Computed properties of Ti4C3Si (P63/mmc)

Ti4C3Si was modelled from Nb4C3Si (P63/mmc) by replacing Nb by Ta, then replacing Ta by Ti.

Structure relaxed by r2SCAN in a DFT program. Relaxed separately: PBEsol and the machine-learned potential PET-MAD-S 1.6.

Computing times, on virtual CPUs of a shared Intel Xeon (Granite Rapids) server
Method | k-points | One run
r2SCAN | 11×11×1 | 60 s on 1 CPU
PBEsol | 11×11×1 | 33 s on 1 CPU
r2SCAN+SOC | 11×11×1 | 5.1 min on 1 CPU
PET-MAD-S 1.6 | n/a | under 1 s on 1 CPU
One run is the wall time to compute the 16-atom cell from scratch, at fixed geometry with those k-points, plus any analysis of its bands, orbitals and charges, which differs between methods.

The density of states is a broadened average over interpolated bands, and can be 20% or more from the value at the Fermi level itself. The formation energy's elemental references include diamond-cubic C.

The crystal is hexagonal (P63/mmc). Its primitive cell in POSCAR format:
Ti4C3Si
1.0
3.072 0 0
-1.536 2.6605 0
0 0 22.6148
C Si Ti
6 2 8
Direct
0 0 0
0 0 0.5
0.3333 0.6667 0.888
0.6667 0.3333 0.112
0.6667 0.3333 0.388
0.3333 0.6667 0.612
0.6667 0.3333 0.75
0.3333 0.6667 0.25
0.6667 0.3333 0.9467
0.3333 0.6667 0.0533
0.3333 0.6667 0.4467
0.6667 0.3333 0.5533
0 0 0.8399
0 0 0.1601
0 0 0.3399
0 0 0.6601

Property | Method and value
Formation energy (eV/atom) | r2SCAN gives −0.995, PBEsol gives −0.933, PET-MAD-S 1.6 gives −0.994
Volume per atom (Å³) | r2SCAN gives 11.55, PBEsol gives 11.30, PET-MAD-S 1.6 gives 11.63
Bulk modulus (GPa) | PET-MAD-S 1.6 gives 191
Density of states within 0.4 eV of E_F (states/eV per atom) | r2SCAN gives 0.24, PBEsol gives 0.25

It has no band gap in r2SCAN, and the states at the Fermi level are mainly Ti d. With 14×14×2 k-points in place of 11×11×1, r2SCAN gives a density of states within 0.4 eV of E_F of 0.26 states/eV per atom.

The measured lattice constant c is 22.8 Å (Shi et al., 2025; on deposited layers), while r2SCAN gives 22.615 Å.

At 0 K, PBEsol finds no imaginary vibration at the zone centre.